AlIn7O12 (P1)

This crystal was modelled from In2O3 (Pbcn) by replacing 12.5% of the In by Al in an ordered pattern.

Method
Structure relaxed by PBEsol in the program VASP. Also run on that structure: the hybrid HSE06@PBE (GPAW). Relaxed separately: the machine-learned potential MACE-MPA-0+D3(BJ).

Computing times, on virtual CPUs of a shared server
Method | k-points | One run
PBEsol (VASP) | 3×4×4 | not given
HSE06@PBE (GPAW) | 2×2×2 | 3.1 min on 6 CPUs
MACE-MPA-0+D3(BJ) | n/a | under 1 s on 1 CPU
One run is the wall time to compute the 20-atom cell from scratch, at fixed geometry with those k-points, plus any analysis of its bands, orbitals and charges, which differs between methods.

Structure
Triclinic, P1 (No. 1), with a = 5.417 Å, b = 5.520 Å, c = 7.902 Å, α = 91.1°, β = 90.2°, γ = 90.3°
O (0.624, 0.406, 0.863), (0.884, 0.892, 0.653), (0.881, 0.578, 0.325), (0.608, 0.148, 0.151), (0.434, 0.617, 0.147), (0.110, 0.089, 0.352), (0.113, 0.396, 0.652), (0.379, 0.903, 0.853), (0.030, 0.271, 0.021), (0.457, 0.741, 0.498), (0.940, 0.743, 0.014), (0.541, 0.240, 0.501)
Al (0.755, 0.476, 0.105)
In (0.740, 0.958, 0.371), (0.748, 0.522, 0.614), (0.752, 0.030, 0.891), (0.250, 0.527, 0.890), (0.249, 0.025, 0.614), (0.256, 0.463, 0.369), (0.249, 0.975, 0.115)

Properties
Method | Band gap (eV) | Formation energy (eV/atom) | Volume per atom (Å³) | Bulk modulus (GPa)
PBEsol | 1.13 | −1.799 | 11.81 | n/a
HSE06@PBE | 2.71 | n/a | n/a | n/a
MACE-MPA-0+D3(BJ) | n/a | −1.933 | 11.97 | 168

In PBEsol the valence edge is mainly O p; the conduction edge is mainly In s and O s.

Stability
At 0 K, MACE-MPA-0+D3(BJ) finds no imaginary vibration in a supercell of 80 atoms. Its PBEsol energy of mixing from In2O3 and Al2O3 in the Pbcn structure is +25 meV/atom.